Relaxed structures from a DFT study of H on Se's site in MoSe2 (P63/mmc)

They can include metastable forms and reference structures, such as a clean host or a free molecule. Learned potentials proposed many of the starting structures, and made any amorphous part.

A periodic cell (HMo38Se75, charge +1), relaxed in r2SCAN+rVV10:
114
Lattice="-11.5687 -8.5875 0 -13.2214 5.725 0 -6.6107 0 -13.0926" pbc="T T T"
Se -16.525 -7.635 -11.493
Se -24.791 -4.77 -11.478
Se -21.486 -4.77 -11.485
Se -18.179 -4.768 -11.493
Se -14.873 -4.77 -11.487
Se -26.442 -1.909 -11.484
Se -23.138 -1.908 -11.483
Se -19.832 -1.907 -11.486
Se -16.527 -1.907 -11.484
Se -13.222 -1.908 -11.482
Se -9.918 -1.909 -11.484
Se -24.79 0.954 -11.484
Se -21.485 0.954 -11.485
Se -18.18 0.955 -11.483
Se -14.875 0.954 -11.477
Se -11.569 0.954 -11.479
Se -8.266 0.953 -11.491
Se -19.833 3.816 -11.487
Se -16.527 3.817 -11.483
Mo -18.179 -6.679 -9.839
Mo -14.876 -6.679 -9.829
Mo -26.444 -3.816 -9.822
Mo -23.137 -3.816 -9.823
Mo -19.831 -3.818 -9.829
Mo -16.528 -3.818 -9.829
Mo -13.222 -3.818 -9.825
Mo -24.791 -0.954 -9.824
Mo -21.485 -0.955 -9.825
Mo -18.18 -0.955 -9.824
Mo -14.875 -0.956 -9.822
Mo -11.569 -0.955 -9.822
Mo -8.263 -0.953 -9.828
Mo -23.137 1.908 -9.824
Mo -19.833 1.909 -9.825
Mo -16.528 1.909 -9.822
Mo -13.221 1.909 -9.82
Mo -9.914 1.908 -9.826
Mo -18.181 4.773 -9.828
Se -16.534 -7.629 -8.172
Se -21.481 -4.771 -8.167
Se -18.179 -4.778 -8.173
Se -14.877 -4.772 -8.169
Se -11.569 -4.77 -8.166
Se -26.447 -1.906 -8.166
Se -23.137 -1.908 -8.165
Se -19.832 -1.912 -8.167
Se -16.529 -1.913 -8.166
Se -13.221 -1.91 -8.165
Se -9.913 -1.907 -8.166
Se -21.484 0.954 -8.166
Se -18.182 0.954 -8.166
Se -14.875 0.954 -8.164
Se -11.564 0.955 -8.164
Se -8.256 0.958 -8.172
Se -19.833 3.82 -8.168
Se -16.531 3.821 -8.165
Se -13.221 3.819 -8.164
Se -11.579 -6.682 -4.964
Se -23.107 -3.833 -4.953
Se -13.253 -3.835 -4.953
Se -9.916 -3.808 -4.964
Se -21.48 -0.96 -4.965
Se -18.184 -0.954 -4.97
Se -14.885 -0.966 -4.969
Se -11.568 -0.958 -4.969
Se -19.834 1.943 -4.954
Se -16.532 1.922 -4.97
Se -13.208 1.905 -4.969
Se -14.873 4.773 -4.97
Se -14.953 -6.684 -4.942
Se -19.79 -3.882 -4.943
Se -16.572 -3.884 -4.943
Se -8.23 -0.885 -4.942
Se -4.994 -0.883 -4.944
Se -9.837 1.903 -4.943
H -6.61 1.912 -4.145
Mo -13.243 -7.634 -3.31
Mo -21.444 -4.794 -3.283
Mo -14.916 -4.794 -3.282
Mo -11.576 -4.772 -3.307
Mo -8.262 -4.765 -3.308
Mo -23.135 -1.912 -3.308
Mo -19.823 -1.924 -3.31
Mo -16.541 -1.926 -3.312
Mo -13.229 -1.912 -3.31
Mo -9.906 -1.891 -3.309
Mo -6.611 -1.861 -3.283
Mo -18.18 0.962 -3.311
Mo -14.875 0.954 -3.316
Mo -11.546 0.952 -3.312
Mo -8.199 0.991 -3.25
Mo -16.537 3.837 -3.312
Mo -13.216 3.812 -3.311
Mo -18.182 -4.844 -3.248
Mo -5.024 0.99 -3.249
Se -11.575 -6.684 -1.652
Se -9.918 -3.811 -1.652
Se -21.48 -0.956 -1.652
Se -18.181 -0.952 -1.653
Se -14.885 -0.956 -1.656
Se -11.571 -0.956 -1.652
Se -16.525 1.917 -1.656
Se -13.216 1.901 -1.656
Se -14.874 4.77 -1.653
Se -14.892 -6.701 -1.621
Se -23.129 -3.823 -1.648
Se -19.807 -3.82 -1.621
Se -16.556 -3.819 -1.622
Se -13.233 -3.821 -1.648
Se -6.61 -3.806 -1.648
Se -8.274 -0.929 -1.621
Se -4.947 -0.929 -1.621
Se -9.9 1.886 -1.622
Se -6.612 1.908 -1.526

A periodic cell (HMo38Se75, charge -1, atomic moments summing to 1.8 μB), relaxed in r2SCAN+rVV10:
114
Lattice="-11.5687 -8.5875 0 -13.2214 5.725 0 -6.6107 0 -13.0926" pbc="T T T"
Se -16.525 -7.635 -11.49
Se -24.79 -4.769 -11.481
Se -21.485 -4.771 -11.484
Se -18.179 -4.768 -11.49
Se -14.874 -4.771 -11.486
Se -26.443 -1.908 -11.484
Se -23.138 -1.909 -11.484
Se -19.832 -1.908 -11.486
Se -16.527 -1.909 -11.484
Se -13.221 -1.909 -11.483
Se -9.916 -1.909 -11.485
Se -24.79 0.954 -11.485
Se -21.485 0.954 -11.486
Se -18.179 0.954 -11.484
Se -14.875 0.953 -11.48
Se -11.568 0.953 -11.481
Se -8.265 0.952 -11.49
Se -19.832 3.816 -11.486
Se -16.527 3.817 -11.483
Mo -18.179 -6.68 -9.836
Mo -14.876 -6.679 -9.826
Mo -26.444 -3.816 -9.823
Mo -23.136 -3.817 -9.823
Mo -19.831 -3.818 -9.826
Mo -16.528 -3.819 -9.826
Mo -13.222 -3.818 -9.824
Mo -24.791 -0.954 -9.824
Mo -21.485 -0.955 -9.825
Mo -18.18 -0.955 -9.824
Mo -14.875 -0.956 -9.823
Mo -11.568 -0.955 -9.823
Mo -8.263 -0.953 -9.826
Mo -23.137 1.908 -9.825
Mo -19.832 1.909 -9.825
Mo -16.528 1.908 -9.823
Mo -13.221 1.908 -9.823
Mo -9.913 1.908 -9.824
Mo -18.181 4.772 -9.825
Se -16.533 -7.63 -8.168
Se -21.482 -4.772 -8.164
Se -18.179 -4.778 -8.168
Se -14.876 -4.772 -8.165
Se -11.568 -4.771 -8.165
Se -26.445 -1.907 -8.164
Se -23.137 -1.908 -8.164
Se -19.832 -1.911 -8.165
Se -16.528 -1.911 -8.164
Se -13.221 -1.91 -8.163
Se -9.914 -1.908 -8.165
Se -21.484 0.954 -8.165
Se -18.181 0.954 -8.164
Se -14.874 0.954 -8.163
Se -11.566 0.955 -8.164
Se -8.256 0.957 -8.167
Se -19.832 3.818 -8.165
Se -16.529 3.819 -8.164
Se -13.221 3.817 -8.163
Se -11.586 -6.677 -4.965
Se -23.128 -3.825 -4.959
Se -13.234 -3.822 -4.958
Se -9.907 -3.805 -4.965
Se -21.48 -0.969 -4.966
Se -18.181 -0.971 -4.963
Se -14.881 -0.966 -4.967
Se -11.554 -0.947 -4.964
Se -19.831 1.92 -4.958
Se -16.535 1.92 -4.967
Se -13.207 1.909 -4.967
Se -14.889 4.78 -4.964
Se -14.961 -6.68 -4.936
Se -19.79 -3.888 -4.935
Se -16.571 -3.887 -4.936
Se -8.222 -0.884 -4.936
Se -4.999 -0.884 -4.937
Se -9.831 1.906 -4.937
H -6.613 1.834 -4.087
Mo -13.242 -7.628 -3.304
Mo -21.476 -4.777 -3.289
Mo -14.885 -4.776 -3.289
Mo -11.568 -4.765 -3.31
Mo -8.26 -4.775 -3.31
Mo -23.144 -1.91 -3.31
Mo -19.829 -1.927 -3.303
Mo -16.531 -1.925 -3.304
Mo -13.217 -1.906 -3.31
Mo -9.901 -1.895 -3.304
Mo -6.61 -1.9 -3.288
Mo -18.18 0.949 -3.309
Mo -14.874 0.954 -3.316
Mo -11.55 0.959 -3.305
Mo -16.541 3.83 -3.305
Mo -13.226 3.82 -3.31
Mo -18.18 -4.816 -3.214
Mo -8.215 0.979 -3.221
Mo -5.007 0.978 -3.22
Se -11.576 -6.676 -1.654
Se -9.911 -3.814 -1.654
Se -21.487 -0.96 -1.653
Se -18.18 -0.963 -1.651
Se -14.875 -0.953 -1.655
Se -11.562 -0.949 -1.652
Se -16.526 1.91 -1.656
Se -13.221 1.908 -1.657
Se -14.883 4.775 -1.652
Se -14.872 -6.676 -1.618
Se -23.146 -3.815 -1.648
Se -19.841 -3.813 -1.614
Se -16.52 -3.811 -1.614
Se -13.217 -3.811 -1.648
Se -6.609 -3.827 -1.646
Se -8.261 -0.961 -1.616
Se -4.959 -0.962 -1.616
Se -9.92 1.911 -1.618
Se -6.611 1.911 -1.513

A periodic cell (HMo38Se75, atomic moments summing to 0.9 μB), relaxed in r2SCAN+rVV10:
114
Lattice="-11.5687 -8.5875 0 -13.2214 5.725 0 -6.6107 0 -13.0926" pbc="T T T"
Se -16.524 -7.635 -11.49
Se -24.791 -4.77 -11.48
Se -21.486 -4.77 -11.486
Se -18.179 -4.768 -11.492
Se -14.874 -4.771 -11.485
Se -26.443 -1.908 -11.483
Se -23.138 -1.908 -11.484
Se -19.832 -1.908 -11.486
Se -16.526 -1.908 -11.484
Se -13.223 -1.909 -11.481
Se -9.917 -1.91 -11.484
Se -24.791 0.954 -11.484
Se -21.485 0.954 -11.485
Se -18.179 0.954 -11.483
Se -14.875 0.953 -11.478
Se -11.569 0.953 -11.481
Se -8.265 0.952 -11.491
Se -19.832 3.816 -11.486
Se -16.527 3.816 -11.482
Mo -18.179 -6.68 -9.837
Mo -14.877 -6.68 -9.826
Mo -26.444 -3.816 -9.822
Mo -23.137 -3.817 -9.824
Mo -19.831 -3.818 -9.828
Mo -16.528 -3.819 -9.827
Mo -13.223 -3.818 -9.823
Mo -24.791 -0.955 -9.824
Mo -21.485 -0.955 -9.825
Mo -18.18 -0.955 -9.825
Mo -14.875 -0.956 -9.821
Mo -11.568 -0.956 -9.823
Mo -8.263 -0.953 -9.827
Mo -23.137 1.907 -9.824
Mo -19.833 1.908 -9.825
Mo -16.528 1.909 -9.822
Mo -13.221 1.908 -9.821
Mo -9.914 1.908 -9.827
Mo -18.181 4.772 -9.826
Se -16.534 -7.63 -8.169
Se -21.483 -4.772 -8.168
Se -18.18 -4.778 -8.171
Se -14.877 -4.773 -8.165
Se -11.569 -4.771 -8.165
Se -26.446 -1.907 -8.164
Se -23.137 -1.909 -8.165
Se -19.832 -1.911 -8.167
Se -16.529 -1.912 -8.165
Se -13.221 -1.91 -8.164
Se -9.913 -1.908 -8.165
Se -21.484 0.953 -8.166
Se -18.181 0.953 -8.165
Se -14.875 0.954 -8.163
Se -11.565 0.955 -8.165
Se -8.257 0.957 -8.171
Se -19.833 3.818 -8.167
Se -16.53 3.819 -8.164
Se -13.221 3.818 -8.163
Se -11.58 -6.677 -4.959
Se -19.808 -3.878 -4.953
Se -13.241 -3.827 -4.957
Se -9.906 -3.801 -4.965
Se -21.478 -0.96 -4.962
Se -18.181 -0.96 -4.965
Se -14.881 -0.968 -4.969
Se -11.556 -0.948 -4.972
Se -19.828 1.935 -4.955
Se -16.528 1.92 -4.964
Se -13.203 1.909 -4.966
Se -14.877 4.778 -4.957
Se -14.957 -6.695 -4.922
Se -16.59 -3.892 -4.922
Se -23.116 -3.825 -4.95
Se -8.212 -0.868 -4.933
Se -4.986 -0.89 -4.939
Se -9.831 1.924 -4.948
H -6.599 1.923 -4.115
Mo -13.232 -7.631 -3.296
Mo -21.455 -4.779 -3.279
Mo -14.893 -4.783 -3.287
Mo -11.567 -4.762 -3.308
Mo -8.257 -4.764 -3.308
Mo -23.135 -1.906 -3.304
Mo -19.826 -1.926 -3.305
Mo -16.537 -1.922 -3.307
Mo -13.218 -1.906 -3.312
Mo -9.898 -1.882 -3.311
Mo -6.6 -1.88 -3.282
Mo -18.177 0.957 -3.307
Mo -14.867 0.95 -3.314
Mo -11.537 0.959 -3.312
Mo -8.182 1.035 -3.258
Mo -16.532 3.827 -3.299
Mo -13.215 3.815 -3.304
Mo -18.237 -4.838 -3.232
Mo -4.998 0.946 -3.203
Se -9.909 -3.801 -1.654
Se -21.479 -0.951 -1.651
Se -14.876 -0.96 -1.655
Se -11.56 -0.949 -1.656
Se -16.518 1.905 -1.652
Se -13.209 1.9 -1.655
Se -14.866 -6.677 -1.609
Se -11.568 -6.672 -1.648
Se -23.136 -3.814 -1.642
Se -19.821 -3.807 -1.605
Se -16.543 -3.822 -1.631
Se -13.222 -3.812 -1.648
Se -6.607 -3.814 -1.644
Se -18.177 -0.957 -1.65
Se -4.944 -0.967 -1.597
Se -8.259 -0.918 -1.636
Se -9.892 1.894 -1.624
Se -14.871 4.771 -1.643
Se -6.595 1.911 -1.512

A periodic cell (HMo38Se75, atomic moments summing to 0.9 μB), relaxed in r2SCAN+rVV10:
114
Lattice="-11.5687 -8.5875 0 -13.2214 5.725 0 -6.6107 0 -13.0926" pbc="T T T"
Se -16.526 -7.635 -11.489
Se -24.791 -4.771 -11.48
Se -21.485 -4.772 -11.483
Se -18.18 -4.77 -11.488
Se -14.876 -4.772 -11.483
Se -26.444 -1.908 -11.482
Se -23.139 -1.909 -11.482
Se -19.833 -1.909 -11.484
Se -16.528 -1.91 -11.482
Se -13.223 -1.911 -11.481
Se -9.918 -1.91 -11.484
Se -24.792 0.953 -11.483
Se -21.487 0.953 -11.485
Se -18.18 0.953 -11.485
Se -14.875 0.953 -11.48
Se -11.569 0.953 -11.481
Se -8.267 0.952 -11.49
Se -19.833 3.815 -11.487
Se -16.528 3.815 -11.483
Mo -18.181 -6.68 -9.834
Mo -14.877 -6.68 -9.823
Mo -26.444 -3.816 -9.822
Mo -23.136 -3.817 -9.822
Mo -19.831 -3.818 -9.824
Mo -16.529 -3.819 -9.822
Mo -13.223 -3.818 -9.821
Mo -24.791 -0.954 -9.821
Mo -21.485 -0.955 -9.823
Mo -18.18 -0.955 -9.823
Mo -14.875 -0.955 -9.82
Mo -11.569 -0.955 -9.822
Mo -8.264 -0.953 -9.827
Mo -23.138 1.908 -9.823
Mo -19.833 1.908 -9.826
Mo -16.528 1.908 -9.822
Mo -13.221 1.908 -9.821
Mo -9.914 1.908 -9.824
Mo -18.181 4.772 -9.826
Se -16.535 -7.632 -8.166
Se -21.483 -4.773 -8.163
Se -18.181 -4.78 -8.165
Se -14.877 -4.774 -8.161
Se -11.569 -4.771 -8.162
Se -26.446 -1.908 -8.162
Se -23.138 -1.909 -8.163
Se -19.833 -1.911 -8.164
Se -16.529 -1.912 -8.162
Se -13.222 -1.91 -8.162
Se -9.915 -1.908 -8.164
Se -21.485 0.953 -8.165
Se -18.181 0.953 -8.164
Se -14.875 0.954 -8.162
Se -11.567 0.954 -8.162
Se -8.259 0.955 -8.167
Se -19.833 3.816 -8.167
Se -16.53 3.818 -8.164
Se -13.222 3.817 -8.162
Se -11.571 -6.664 -4.965
Se -23.104 -3.812 -4.956
Se -13.23 -3.813 -4.959
Se -9.899 -3.792 -4.965
Se -21.466 -0.945 -4.959
Se -18.169 -0.942 -4.953
Se -14.87 -0.947 -4.966
Se -11.548 -0.936 -4.971
Se -8.206 -0.894 -4.957
Se -4.987 -0.898 -4.957
Se -16.518 1.935 -4.963
Se -13.19 1.925 -4.971
Se -14.867 4.792 -4.969
Se -14.958 -6.677 -4.932
Se -19.779 -3.856 -4.936
Se -16.57 -3.857 -4.929
Se -19.818 1.944 -4.949
Se -9.807 1.916 -4.938
H -6.586 1.6 -4.239
Mo -13.232 -7.617 -3.31
Mo -21.446 -4.767 -3.287
Mo -14.888 -4.766 -3.291
Mo -11.561 -4.752 -3.309
Mo -8.252 -4.754 -3.305
Mo -23.127 -1.894 -3.306
Mo -19.82 -1.908 -3.291
Mo -16.519 -1.903 -3.293
Mo -13.211 -1.893 -3.31
Mo -9.889 -1.876 -3.311
Mo -6.597 -1.868 -3.28
Mo -18.165 0.973 -3.301
Mo -14.854 0.971 -3.313
Mo -11.531 0.97 -3.313
Mo -8.15 0.972 -3.261
Mo -5.042 0.961 -3.255
Mo -16.529 3.849 -3.309
Mo -13.207 3.831 -3.31
Mo -18.183 -4.753 -3.192
Se -11.568 -6.663 -1.652
Se -9.904 -3.791 -1.652
Se -11.55 -0.935 -1.654
Se -16.506 1.933 -1.652
Se -13.194 1.923 -1.654
Se -14.864 4.791 -1.653
Se -14.888 -6.677 -1.637
Se -23.124 -3.804 -1.647
Se -19.835 -3.78 -1.589
Se -16.502 -3.784 -1.596
Se -13.214 -3.802 -1.648
Se -6.597 -3.8 -1.639
Se -21.478 -0.934 -1.644
Se -18.167 -0.934 -1.64
Se -14.858 -0.932 -1.649
Se -8.255 -0.918 -1.62
Se -4.938 -0.926 -1.616
Se -9.874 1.905 -1.638
Se -6.597 1.941 -1.537

A periodic cell (HMo18Se35, charge +1), relaxed in HSE06:
54
Lattice="9.916 0 0 4.958 8.5875 0 0 0 13.0926" pbc="T T T"
Se 1.658 0.95 1.634
Se 8.261 0.95 1.635
Se 4.96 0.951 1.638
Se 3.309 3.814 1.637
Se 6.611 3.814 1.637
Se 9.917 3.817 1.634
Se 4.959 6.676 1.638
Se 8.266 6.678 1.639
Se 11.57 6.678 1.639
Mo 3.303 1.901 3.272
Mo 6.609 1.902 3.273
Mo 9.914 1.901 3.264
Mo 4.956 4.764 3.273
Mo 8.261 4.763 3.271
Mo 11.566 4.763 3.271
Mo 6.608 7.628 3.272
Mo 9.914 7.627 3.275
Mo 13.219 7.628 3.273
Se 1.65 0.955 4.904
Se 4.96 0.953 4.907
Se 8.27 0.954 4.905
Se 3.306 3.813 4.906
Se 6.614 3.813 4.907
Se 9.918 3.808 4.904
Se 4.96 6.678 4.908
Se 8.263 6.675 4.907
Se 11.572 6.675 4.907
Se 8.293 4.716 8.146
Se 9.917 7.632 8.117
Se 6.579 7.68 8.147
Se 3.246 1.903 8.158
Se 6.669 1.909 8.16
Se 11.537 4.718 8.154
Se 4.955 4.765 8.178
Se 13.255 7.677 8.158
H 9.925 1.916 8.846
Mo 1.596 0.977 9.817
Mo 4.959 0.953 9.762
Mo 8.329 0.987 9.814
Mo 3.275 3.799 9.799
Mo 6.65 3.804 9.794
Mo 9.912 3.755 9.817
Mo 4.967 6.716 9.793
Mo 8.27 6.68 9.761
Mo 11.57 6.677 9.762
Se 3.287 1.88 11.426
Se 6.627 1.879 11.419
Se 4.963 4.771 11.413
Se 8.291 4.777 11.429
Se 11.539 4.766 11.428
Se 6.634 7.648 11.428
Se 9.919 7.632 11.396
Se 13.204 7.654 11.42
Se 9.915 1.903 11.511

A periodic cell (HMo18Se35, net moment 1 μB), relaxed in HSE06:
54
Lattice="9.916 0 0 4.958 8.5875 0 0 0 13.0926" pbc="T T T"
Se 1.658 0.949 1.626
Se 8.261 0.949 1.626
Se 4.959 0.951 1.629
Se 3.307 3.814 1.629
Se 6.61 3.815 1.629
Se 9.918 3.817 1.626
Se 4.959 6.675 1.63
Se 8.266 6.677 1.631
Se 11.57 6.676 1.629
Mo 3.302 1.901 3.265
Mo 6.609 1.901 3.264
Mo 9.914 1.901 3.255
Mo 4.955 4.764 3.266
Mo 8.261 4.763 3.264
Mo 11.566 4.764 3.265
Mo 6.608 7.627 3.265
Mo 9.915 7.626 3.266
Mo 13.219 7.627 3.265
Se 1.649 0.954 4.898
Se 4.961 0.952 4.9
Se 8.27 0.954 4.898
Se 3.305 3.812 4.902
Se 6.613 3.812 4.9
Se 9.918 3.807 4.898
Se 4.959 6.677 4.901
Se 8.265 6.675 4.9
Se 11.572 6.675 4.901
Se 8.273 4.72 8.141
Se 9.915 7.63 8.13
Se 3.243 1.89 8.173
Se 6.673 1.921 8.161
Se 11.517 4.713 8.171
Se 4.957 4.766 8.166
Se 6.583 7.668 8.152
Se 13.259 7.687 8.165
H 9.932 1.93 8.907
Mo 4.969 0.952 9.771
Mo 8.347 1.02 9.807
Mo 3.296 3.812 9.786
Mo 6.635 3.814 9.797
Mo 9.86 3.762 9.838
Mo 4.967 6.695 9.792
Mo 8.267 6.673 9.772
Mo 11.566 6.685 9.767
Mo 1.612 0.937 9.856
Se 3.315 1.901 11.427
Se 6.634 1.883 11.417
Se 4.956 4.768 11.42
Se 8.272 4.779 11.443
Se 11.552 4.767 11.414
Se 6.626 7.613 11.444
Se 9.923 7.63 11.4
Se 13.213 7.659 11.406
Se 9.927 1.906 11.53

A periodic cell (HMo18Se35, charge -1, net moment 2 μB), relaxed in HSE06:
54
Lattice="9.916 0 0 4.958 8.5875 0 0 0 13.0926" pbc="T T T"
Se 1.659 0.951 1.624
Se 4.96 0.953 1.628
Se 8.261 0.951 1.624
Se 3.308 3.817 1.628
Se 6.611 3.817 1.629
Se 9.918 3.821 1.624
Se 4.96 6.677 1.629
Se 8.266 6.679 1.629
Se 11.57 6.679 1.628
Mo 3.303 1.904 3.265
Mo 6.61 1.904 3.265
Mo 9.915 1.904 3.254
Mo 4.956 4.766 3.267
Mo 8.262 4.766 3.265
Mo 11.567 4.767 3.265
Mo 6.609 7.63 3.265
Mo 9.915 7.629 3.266
Mo 13.22 7.63 3.265
Se 1.649 0.957 4.899
Se 4.96 0.955 4.902
Se 8.271 0.957 4.899
Se 3.305 3.815 4.903
Se 6.614 3.814 4.903
Se 9.919 3.81 4.899
Se 4.96 6.679 4.903
Se 8.264 6.678 4.902
Se 11.572 6.678 4.902
Se 4.957 4.767 8.149
Se 9.917 7.633 8.141
Se 3.244 1.902 8.157
Se 6.674 1.905 8.158
Se 8.291 4.722 8.157
Se 11.536 4.722 8.159
Se 6.58 7.679 8.155
Se 13.254 7.682 8.158
H 9.906 1.798 8.947
Mo 1.615 0.971 9.842
Mo 4.963 0.959 9.771
Mo 8.313 0.977 9.843
Mo 3.307 3.815 9.777
Mo 6.617 3.816 9.779
Mo 9.916 3.789 9.849
Mo 4.963 6.679 9.782
Mo 8.266 6.683 9.774
Mo 11.577 6.682 9.772
Se 3.31 1.907 11.421
Se 6.607 1.905 11.422
Se 4.958 4.766 11.414
Se 8.253 4.781 11.428
Se 11.578 4.777 11.426
Se 6.613 7.622 11.425
Se 9.919 7.634 11.394
Se 13.222 7.625 11.425
Se 9.918 1.913 11.525

A periodic cell (HMo18Se35, charge -2, net moment 1 μB), relaxed in HSE06:
54
Lattice="9.916 0 0 4.958 8.5875 0 0 0 13.0926" pbc="T T T"
Se 1.662 0.936 1.629
Se 8.238 0.948 1.607
Se 4.958 0.952 1.628
Se 3.302 3.814 1.641
Se 6.614 3.821 1.635
Se 4.953 6.677 1.635
Se 8.274 6.674 1.634
Se 11.571 6.717 1.595
Se 9.947 3.808 1.655
Mo 9.878 1.835 3.255
Mo 3.311 1.879 3.266
Mo 6.603 1.899 3.266
Mo 4.958 4.773 3.27
Mo 8.266 4.768 3.266
Mo 11.59 4.872 3.265
Mo 6.607 7.615 3.266
Mo 9.931 7.634 3.268
Mo 13.204 7.643 3.266
Se 1.653 0.942 4.897
Se 4.959 0.953 4.905
Se 8.25 0.953 4.917
Se 3.298 3.812 4.894
Se 6.618 3.818 4.9
Se 9.949 3.797 4.871
Se 4.953 6.68 4.899
Se 8.273 6.674 4.898
Se 11.574 6.717 4.937
Se 4.957 4.766 8.146
Se 9.912 7.632 8.142
Se 3.243 1.902 8.157
Se 6.675 1.904 8.157
Se 8.294 4.726 8.155
Se 11.535 4.725 8.161
Se 6.581 7.679 8.155
Se 13.255 7.681 8.156
H 9.889 1.75 8.927
Mo 1.617 0.97 9.842
Mo 4.962 0.959 9.771
Mo 8.32 0.98 9.837
Mo 3.308 3.816 9.776
Mo 6.617 3.817 9.778
Mo 4.962 6.677 9.781
Mo 8.262 6.681 9.776
Mo 11.579 6.684 9.772
Mo 9.913 3.797 9.851
Se 3.312 1.909 11.422
Se 6.61 1.905 11.419
Se 4.96 4.764 11.412
Se 8.249 4.782 11.432
Se 11.582 4.782 11.427
Se 6.609 7.622 11.427
Se 9.916 7.635 11.396
Se 13.225 7.626 11.422
Se 9.923 1.918 11.519

A periodic cell (HMo18Se35, charge -3), relaxed in HSE06:
54
Lattice="9.916 0 0 4.958 8.5875 0 0 0 13.0926" pbc="T T T"
Se 1.662 0.956 1.611
Se 4.959 0.954 1.63
Se 8.249 0.962 1.606
Se 3.295 3.827 1.624
Se 6.618 3.824 1.624
Se 9.923 3.824 1.64
Se 4.961 6.677 1.636
Se 8.259 6.69 1.62
Se 11.581 6.695 1.604
Mo 3.289 1.914 3.262
Mo 6.615 1.917 3.263
Mo 9.908 1.876 3.255
Mo 4.956 4.751 3.269
Mo 8.255 4.787 3.267
Mo 11.577 4.816 3.267
Mo 9.928 7.619 3.268
Mo 6.615 7.657 3.264
Mo 13.209 7.66 3.262
Se 1.657 0.964 4.911
Se 4.96 0.959 4.9
Se 8.255 0.967 4.915
Se 3.291 3.823 4.91
Se 6.623 3.818 4.91
Se 9.925 3.812 4.892
Se 4.96 6.682 4.896
Se 8.257 6.693 4.912
Se 11.587 6.702 4.928
Se 6.577 7.654 8.134
Se 13.252 7.652 8.13
Se 3.233 1.909 8.17
Se 6.696 1.911 8.17
Se 8.299 4.735 8.164
Se 11.514 4.722 8.172
Se 4.958 4.782 8.163
Se 9.917 7.641 8.155
H 9.925 1.33 8.861
Mo 1.592 0.927 9.817
Mo 8.352 0.922 9.809
Mo 4.967 0.967 9.773
Mo 3.303 3.838 9.779
Mo 6.624 3.848 9.788
Mo 4.959 6.694 9.797
Mo 8.251 6.697 9.786
Mo 11.589 6.693 9.781
Mo 9.898 3.88 9.905
Se 3.299 1.911 11.403
Se 6.631 1.909 11.403
Se 4.955 4.771 11.422
Se 11.595 4.804 11.445
Se 6.613 7.636 11.438
Se 13.222 7.634 11.44
Se 9.92 7.653 11.401
Se 9.917 1.936 11.476
Se 8.225 4.821 11.453

A periodic cell (HMo18Se35, charge -1), relaxed in HSE06:
54
Lattice="9.916 0 0 4.958 8.5875 0 0 0 13.0926" pbc="T T T"
Se 1.655 0.953 1.624
Se 4.956 0.954 1.627
Se 8.256 0.954 1.621
Se 3.303 3.82 1.628
Se 6.605 3.821 1.628
Se 9.913 3.823 1.623
Se 4.956 6.679 1.629
Se 8.264 6.682 1.629
Se 11.568 6.681 1.622
Mo 3.299 1.906 3.265
Mo 6.605 1.907 3.263
Mo 9.91 1.905 3.252
Mo 4.951 4.769 3.269
Mo 8.257 4.769 3.265
Mo 11.562 4.771 3.263
Mo 6.605 7.632 3.266
Mo 9.914 7.63 3.266
Mo 13.215 7.631 3.262
Se 1.645 0.958 4.898
Se 4.957 0.957 4.902
Se 8.265 0.958 4.896
Se 3.297 3.817 4.905
Se 6.609 3.817 4.902
Se 9.915 3.813 4.897
Se 4.954 6.683 4.905
Se 8.261 6.681 4.902
Se 11.571 6.68 4.904
Se 6.654 1.963 8.133
Se 8.237 4.719 8.127
Se 9.939 7.628 8.138
Se 3.245 1.874 8.175
Se 11.486 4.698 8.195
Se 4.942 4.767 8.159
Se 6.599 7.665 8.151
Se 13.269 7.737 8.197
H 10.135 1.67 8.933
Mo 4.978 0.955 9.774
Mo 8.323 1.134 9.796
Mo 9.785 3.737 9.83
Mo 3.3 3.797 9.78
Mo 6.607 3.829 9.804
Mo 4.999 6.68 9.787
Mo 8.277 6.671 9.771
Mo 11.582 6.683 9.778
Mo 1.637 0.913 9.875
Se 3.326 1.899 11.43
Se 6.615 1.9 11.428
Se 11.527 4.748 11.39
Se 4.927 4.774 11.428
Se 8.264 4.788 11.443
Se 6.634 7.591 11.446
Se 9.939 7.628 11.4
Se 13.231 7.693 11.377
Se 9.934 1.907 11.525

A periodic cell (HMo18Se35, charge +1), relaxed in DD-RSH-CAM:
54
Lattice="9.916 0 0 4.958 8.5875 0 0 0 13.0926" pbc="T T T"
Se 1.658 0.95 1.634
Se 8.261 0.95 1.635
Se 4.96 0.951 1.638
Se 3.309 3.814 1.636
Se 6.611 3.814 1.637
Se 9.918 3.817 1.633
Se 4.96 6.676 1.637
Se 8.266 6.678 1.639
Se 11.57 6.678 1.638
Mo 3.303 1.901 3.272
Mo 6.609 1.902 3.273
Mo 9.914 1.901 3.264
Mo 4.956 4.764 3.274
Mo 8.261 4.763 3.272
Mo 11.565 4.763 3.271
Mo 6.608 7.627 3.273
Mo 9.914 7.627 3.275
Mo 13.219 7.627 3.274
Se 1.65 0.955 4.905
Se 4.96 0.953 4.909
Se 8.27 0.955 4.906
Se 3.306 3.813 4.907
Se 6.614 3.813 4.909
Se 9.918 3.808 4.905
Se 4.96 6.678 4.909
Se 8.264 6.675 4.909
Se 11.572 6.675 4.908
Se 8.294 4.716 8.144
Se 9.917 7.632 8.115
Se 6.579 7.681 8.145
Se 3.245 1.903 8.157
Se 6.67 1.908 8.159
Se 11.536 4.717 8.153
Se 4.955 4.765 8.177
Se 13.255 7.678 8.156
H 9.926 1.918 8.863
Mo 1.594 0.977 9.816
Mo 4.959 0.953 9.76
Mo 8.332 0.988 9.813
Mo 3.274 3.799 9.798
Mo 6.651 3.804 9.793
Mo 9.911 3.754 9.817
Mo 4.967 6.716 9.792
Mo 8.27 6.68 9.759
Mo 11.57 6.677 9.76
Se 3.286 1.879 11.426
Se 6.628 1.878 11.418
Se 4.963 4.771 11.412
Se 8.291 4.777 11.429
Se 11.538 4.766 11.428
Se 6.634 7.648 11.428
Se 9.919 7.632 11.395
Se 13.204 7.655 11.419
Se 9.915 1.903 11.514
